Computed properties of WRu2Ir (P4/mmm)

WRu2Ir was modelled from NbRu2Ir (P4/mmm; itself made from NbRu3 by substitution) by replacing Nb by W.

Method
GPAW relaxed the cell in PBEsol, with GPAW's PBE PAW data sets, plane waves to 550 eV, Gaussian smearing of 0.1 eV. A copy was also relaxed with the machine-learned potential MACE-MPA-0 and PBE (VASP).

Computing times, on virtual CPUs of a shared server
Method | k-points | One run
PBEsol (GPAW) | 10×10×10 | 2.1 min on 2 CPUs
PBE (VASP) | 10×10×10 | not given
r2SCAN (VASP) | 10×10×10 | not given
MACE-MPA-0 | n/a | under 1 s on 1 CPU
One run is the wall time to compute the 4-atom cell from scratch, at fixed geometry with those k-points, plus any analysis of its bands, orbitals and charges, which differs between methods.

The density of states is a broadened average over interpolated bands, and can be 20% or more from the value at the Fermi level itself. The Fermi velocity is from interpolated bands, which at times puts it 10 to 20% too low.

Structure
data_WRu2Ir
_symmetry_space_group_name_H-M 'P4/mmm'
_symmetry_Int_Tables_number 123
_cell_length_a 3.833
_cell_length_b 3.833
_cell_length_c 3.815
_cell_angle_alpha 90
_cell_angle_beta 90
_cell_angle_gamma 90
loop_
_atom_site_label
_atom_site_fract_x
_atom_site_fract_y
_atom_site_fract_z
W1 0 0 0
Ru1 0 0.5 0.5
Ir1 0.5 0.5 0

Properties
Formation energy (eV/atom): PBEsol gives −0.175, MACE-MPA-0 gives −0.169, PBE gives −0.169
Volume per atom (Å³): PBEsol gives 14.01, MACE-MPA-0 gives 14.66, PBE gives 14.37
Bulk modulus (GPa): MACE-MPA-0 gives 358
Density of states at E_F (states/eV per atom): PBEsol gives 0.66, PBE gives 0.69
Mean Fermi velocity (10⁵ m/s): PBEsol gives 5.1, PBE gives 4.9

It has no band gap in PBEsol, and the states at the Fermi level are mainly Ru d.

Stability
At 0 K, MACE-MPA-0 finds no imaginary vibration in a supercell of 32 atoms.